Relaxed structures: Li4NCl

In strained Li4NCl, one Li atom in 16 (6-fold site) was replaced by Mn, Co or Pb. All runs used one cell of 24 atoms, in which the atoms and the lattice normal to the strained plane relaxed.

Li4NCl (C2/m), under -1.5% of biaxial strain in the (10-10) plane (on the ordered crystal's own axes), relaxed in PBEsol (VASP):
{"group": "C2/m", "cell": {"a": 6.301, "b": 3.558, "c": 6.779, "beta": 108.09}, "sites": [["Cl", "2d", 0, 0.5, 0.5], ["Li", "4i", 0.1001, 0, 0.2936], ["Li", "4i", 0.1524, 0.5, 0.9617], ["N", "2a", 0, 0, 0]]}

Mn substituting for Li (6-fold site) in Li4NCl (C2/m), under -1.5% of biaxial strain in the (10-10) plane (on the ordered crystal's own axes), 1 in 16, spin-polarized, relaxed in PBEsol (VASP):
24
Lattice="-7.1155 0 0 -3.5577 -0.0074 -6.3226 -3.5577 -6.4409 2.1001" pbc="T T T"
Cl -5.337 -2.882 -5.262
Li -5.337 -0.493 -5.304
Li -8.894 -0.294 -5.125
Li -10.853 -4.509 -4.301
Li -6.935 -4.509 -4.301
Li -8.894 -1.952 -3.207
Li -5.337 -1.907 -2.979
Li -7.257 -0.326 -2.194
Li -3.417 -0.326 -2.194
Li -10.595 -6.033 -2.134
Li -7.193 -6.033 -2.134
Cl -10.631 -3.339 -2.135
Cl -7.157 -3.339 -2.135
N -12.452 -6.442 -1.084
Li -5.337 -4.548 -1.058
N -8.894 -6.438 -0.98
Li -8.894 -4.503 -0.822
Li -6.948 -1.907 -0.111
Li -3.726 -1.907 -0.111
Mn -8.894 -6.352 1.048
Li -5.337 -5.999 1.132
Cl -5.337 -3.351 1.085
N -10.63 -6.434 2.079
N -7.159 -6.434 2.079

Co substituting for Li (6-fold site) in Li4NCl (C2/m), under -1.5% of biaxial strain in the (10-10) plane (on the ordered crystal's own axes), 1 in 16, spin-polarized, relaxed in PBEsol (VASP):
24
Lattice="-7.1155 0 0 -3.5577 -0.0011 -6.226 -3.5577 -6.4431 2.0744" pbc="T T T"
Cl -5.337 -2.905 -5.185
Li -5.337 -0.517 -5.205
Li -8.894 -0.288 -5.057
Li -10.917 -4.543 -4.285
Li -6.871 -4.543 -4.285
Li -8.894 -1.936 -3.126
Li -5.337 -1.897 -2.893
Li -10.592 -6.015 -2.113
Li -7.196 -6.015 -2.113
Cl -10.643 -3.322 -2.092
Cl -7.146 -3.322 -2.092
Li -7.232 -0.292 -2.144
Li -3.442 -0.292 -2.144
N -8.894 -6.44 -0.959
N -5.337 -6.428 -1.047
Li -5.337 -4.541 -1.038
Li -8.894 -4.542 -0.739
Li -6.922 -1.898 -0.12
Li -3.751 -1.898 -0.12
Co -8.894 -6.369 1.042
Li -5.337 -6.005 1.125
Cl -5.337 -3.324 1.066
N -10.618 -6.442 2.041
N -7.17 -6.442 2.041

Pb substituting for Li (6-fold site) in Li4NCl (C2/m), under -1.5% of biaxial strain in the (10-10) plane (on the ordered crystal's own axes), 1 in 16, spin-polarized, relaxed in PBEsol (VASP):
24
Lattice="-7.1155 0 0 -3.5577 -0.2775 -8.3185 -3.5577 -6.3423 2.4416" pbc="T T T"
N -7.13 -0.316 -7.77
N -3.544 -0.316 -7.77
Li -5.337 -0.683 -6.71
Li -8.894 -0.453 -6.682
Cl -8.894 -3.605 -6.565
Cl -5.337 -3.269 -6.622
Li -10.772 -4.718 -5.499
Li -7.016 -4.718 -5.499
Li -8.894 -1.978 -4.466
Li -5.337 -1.988 -4.467
Li -7.048 -0.183 -3.615
Li -3.625 -0.183 -3.615
Cl -10.674 -3.314 -3.398
Cl -7.115 -3.314 -3.398
Li -10.654 -6.163 -3.283
Li -7.135 -6.163 -3.283
N -8.894 -6.439 -2.329
Li -8.894 -4.555 -2.344
N -12.452 -6.408 -2.22
Li -5.337 -4.504 -2.183
Pb -5.337 -0.301 -1.006
Li -7.037 -1.977 0.606
Li -3.636 -1.977 0.606
Li -5.337 -6.126 1.911
